Relaxed structures: Li2ZrMoO6

In Li2ZrMoO6, every Zr atom was replaced by Ti or Hf. Each began in the structure of Li2ZrMoO6, and the atoms and the lattice relaxed within its symmetry.

Li2TiMoO6 (R-3), held on the lattice of Li2ZrMoO6, relaxed in LDA (VASP):
{"group": "R-3", "cell": {"a": 5.057, "c": 14.175}, "sites": [["Li", "6c", 0, 0, 0.2931], ["Mo", "3a", 0, 0, 0], ["O", "18f", 0.0045, 0.6072, 0.2551], ["Ti", "3b", 0, 0, 0.5]]}
